Computed properties of ZnLa2 (Cmcm)

This crystal was modelled from MgLa2 (Cmcm) by replacing Mg by Zn.

Method
PBEsol: plane-wave DFT, gave the structure
HSE06: hybrid DFT, relaxed for itself
PET-MAD-S 1.6: machine-learned potential, relaxed for itself
r2SCAN: meta-GGA DFT, relaxed for itself

Computing times, on virtual CPUs of a shared Intel Xeon server
Method | k-points | One run
PBEsol | 10×7×10 | 2.4 min on 1 CPU
r2SCAN | 10×7×10 | 2.1 min on 1 CPU
HSEsol | 8×6×8 | 88 s on 8 CPUs
HSE06 | 8×6×8 | 1.8 min on 8 CPUs
PET-MAD-S 1.6 | n/a | under 1 s on 1 CPU
One run is the wall time to compute the 6-atom cell from scratch, at fixed geometry with those k-points, plus any analysis of its bands, orbitals and charges, which differs between methods.

HSE06 tends to make a metal's bands too wide and its moments too large, so a GGA is often nearer to measurement. The density of states is a broadened average over interpolated bands, and can be 20% or more from the value at the Fermi level itself.

Properties
Formation energy (eV/atom): PBEsol gives −0.165, HSE06 gives −0.228, PET-MAD-S 1.6 gives −0.207, r2SCAN gives −0.219
Volume per atom (Å³): PBEsol gives 28.33, HSE06 gives 31.00, PET-MAD-S 1.6 gives 29.38, r2SCAN gives 30.27
Bulk modulus (GPa): PBEsol gives 40, r2SCAN gives 38
Density of states at E_F (states/eV per atom): PBEsol gives 1.04, HSE06 gives 0.92, r2SCAN gives 1.03
Shear modulus (GPa): PBEsol gives 20, r2SCAN gives 20
Debye temperature from elasticity (K): PBEsol gives 188, r2SCAN gives 192
Highest phonon at Γ (cm⁻¹): PBEsol gives 132, HSE06 gives 124, PET-MAD-S 1.6 gives 126, r2SCAN gives 122

It has no band gap in PBEsol, and the states at the Fermi level are mainly La d. It has none in HSEsol or HSE06 either.

Stability
At 0 K, PBEsol finds no imaginary vibration at the zone centre, though PET-MAD-S 1.6 finds it unstable, with imaginary vibration at the zone centre (down to 33i cm⁻¹).

Structure
data_ZnLa2
_symmetry_space_group_name_H-M 'Cmcm'
_symmetry_Int_Tables_number 63
_cell_length_a 3.724
_cell_length_b 16.891
_cell_length_c 5.405
_cell_angle_alpha 90
_cell_angle_beta 90
_cell_angle_gamma 90
loop_
_atom_site_label
_atom_site_fract_x
_atom_site_fract_y
_atom_site_fract_z
Zn1 0 0.5735 0.25
La1 0 0.0759 0.75
La2 0 0.2234 0.25